Relaxed structures: Cd2SeTe

In Cd2SeTe, every Cd atom was replaced by Zn, Hg or Pb. Each began in the structure of Cd2SeTe, and the atoms and the lattice relaxed within its symmetry.

Hg2SeTe (P3m1), held on the lattice of Cd2SeTe, relaxed in PBE (GPAW):
{"group": "P3m1", "cell": {"a": 4.518, "c": 7.394}, "sites": [["Hg", "1a", 0, 0, 0.5135], ["Hg", "1c", "2/3", "1/3", 0.9873], ["Se", "1a", 0, 0, 0.8769], ["Te", "1c", "2/3", "1/3", 0.3722]]}
